Relaxed structures: RhCo2Al4

In RhCo2Al4, every Co atom was replaced by Cu, Ir or Pt. Each began in the structure of RhCo2Al4, and the atoms and the lattice relaxed within its symmetry.

RhCo2Al4 (R-3m), relaxed in AM05 (VASP):
{"group": "R-3m", "cell": {"a": 4.064, "c": 19.418}, "sites": [["Al", "6c", 0, 0, 0.1307], ["Al", "6c", 0, 0, 0.3841], ["Co", "6c", 0, 0, 0.2544], ["Rh", "3a", 0, 0, 0]]}

RhCo2Al4 (R-3m), relaxed in optPBE-vdW (VASP):
{"group": "R-3m", "cell": {"a": 4.107, "c": 19.705}, "sites": [["Al", "6c", 0, 0, 0.1307], ["Al", "6c", 0, 0, 0.3836], ["Co", "6c", 0, 0, 0.2534], ["Rh", "3a", 0, 0, 0]]}

RhCo2Al4 (R-3m), relaxed in r2SCAN+SOC (our DFT code):
{"group": "R-3m", "cell": {"a": 4.07, "c": 19.459}, "sites": [["Al", "6c", 0, 0, 0.1306], ["Al", "6c", 0, 0, 0.3839], ["Co", "6c", 0, 0, 0.2541], ["Rh", "3a", 0, 0, 0]]}

RhCo2Al4 (R-3m), relaxed in vdW-DF2 (SIESTA):
{"group": "R-3m", "cell": {"a": 4.191, "c": 20.178}, "sites": [["Al", "6c", 0, 0, 0.1306], ["Al", "6c", 0, 0, 0.3832], ["Co", "6c", 0, 0, 0.2523], ["Rh", "3a", 0, 0, 0]]}

RhCu2Al4 (R-3m), relaxed in PBEsol (our DFT code):
{"group": "R-3m", "cell": {"a": 4.159, "c": 19.9}, "sites": [["Al", "6c", 0, 0, 0.1289], ["Al", "6c", 0, 0, 0.3787], ["Cu", "6c", 0, 0, 0.251], ["Rh", "3a", 0, 0, 0]]}

RhCu2Al4 (R-3m), relaxed in r2SCAN+SOC (our DFT code):
{"group": "R-3m", "cell": {"a": 4.164, "c": 19.96}, "sites": [["Al", "6c", 0, 0, 0.1287], ["Al", "6c", 0, 0, 0.3781], ["Cu", "6c", 0, 0, 0.2505], ["Rh", "3a", 0, 0, 0]]}

RhCu2Al4 (R-3m), relaxed in HSE06 (our DFT code):
{"group": "R-3m", "cell": {"a": 4.18, "c": 19.994}, "sites": [["Al", "6c", 0, 0, 0.1285], ["Al", "6c", 0, 0, 0.3774], ["Cu", "6c", 0, 0, 0.2506], ["Rh", "3a", 0, 0, 0]]}

RhIr2Al4 (R-3m), relaxed in r2SCAN+SOC (our DFT code):
{"group": "R-3m", "cell": {"a": 4.203, "c": 20.236}, "sites": [["Al", "6c", 0, 0, 0.1295], ["Al", "6c", 0, 0, 0.3831], ["Ir", "6c", 0, 0, 0.2529], ["Rh", "3a", 0, 0, 0]]}

RhPt2Al4 (R-3m), relaxed in AM05 (VASP):
{"group": "R-3m", "cell": {"a": 4.208, "c": 20.478}, "sites": [["Al", "6c", 0, 0, 0.1286], ["Al", "6c", 0, 0, 0.3795], ["Pt", "6c", 0, 0, 0.2514], ["Rh", "3a", 0, 0, 0]]}

RhPt2Al4 (R-3m), relaxed in optPBE-vdW (VASP):
{"group": "R-3m", "cell": {"a": 4.257, "c": 20.794}, "sites": [["Al", "6c", 0, 0, 0.1286], ["Al", "6c", 0, 0, 0.379], ["Pt", "6c", 0, 0, 0.2503], ["Rh", "3a", 0, 0, 0]]}

RhPt2Al4 (R-3m), relaxed in r2SCAN+SOC (our DFT code):
{"group": "R-3m", "cell": {"a": 4.215, "c": 20.535}, "sites": [["Al", "6c", 0, 0, 0.1287], ["Al", "6c", 0, 0, 0.3794], ["Pt", "6c", 0, 0, 0.2511], ["Rh", "3a", 0, 0, 0]]}

RhPt2Al4 (R-3m), relaxed in HSE06 (our DFT code):
{"group": "R-3m", "cell": {"a": 4.213, "c": 20.507}, "sites": [["Al", "6c", 0, 0, 0.1288], ["Al", "6c", 0, 0, 0.3796], ["Pt", "6c", 0, 0, 0.2516], ["Rh", "3a", 0, 0, 0]]}

RhPt2Al4 (R-3m), relaxed in vdW-DF2 (SIESTA):
{"group": "R-3m", "cell": {"a": 4.366, "c": 21.387}, "sites": [["Al", "6c", 0, 0, 0.1281], ["Al", "6c", 0, 0, 0.3774], ["Pt", "6c", 0, 0, 0.2488], ["Rh", "3a", 0, 0, 0]]}

RhIr2Al4 (R-3m), held on the lattice of RhCo2Al4, relaxed in r2SCAN (our DFT code):
{"group": "R-3m", "cell": {"a": 4.069, "c": 19.476}, "sites": [["Al", "6c", 0, 0, 0.1299], ["Al", "6c", 0, 0, 0.385], ["Ir", "6c", 0, 0, 0.253], ["Rh", "3a", 0, 0, 0]]}

RhIr2Al4 (R-3m), held on the lattice of RhCo2Al4, relaxed in PBEsol (our DFT code):
{"group": "R-3m", "cell": {"a": 4.065, "c": 19.435}, "sites": [["Al", "6c", 0, 0, 0.13], ["Al", "6c", 0, 0, 0.3854], ["Ir", "6c", 0, 0, 0.2533], ["Rh", "3a", 0, 0, 0]]}

RhIr2Al4 (R-3m), held on the lattice of RhCo2Al4, relaxed in r2SCAN+SOC (our DFT code):
{"group": "R-3m", "cell": {"a": 4.07, "c": 19.459}, "sites": [["Al", "6c", 0, 0, 0.1299], ["Al", "6c", 0, 0, 0.3852], ["Ir", "6c", 0, 0, 0.2531], ["Rh", "3a", 0, 0, 0]]}

RhIr2Al4 (R-3m), held on the lattice of RhCo2Al4, relaxed in HSE06 (our DFT code):
{"group": "R-3m", "cell": {"a": 4.052, "c": 19.384}, "sites": [["Al", "6c", 0, 0, 0.1303], ["Al", "6c", 0, 0, 0.3858], ["Ir", "6c", 0, 0, 0.2536], ["Rh", "3a", 0, 0, 0]]}
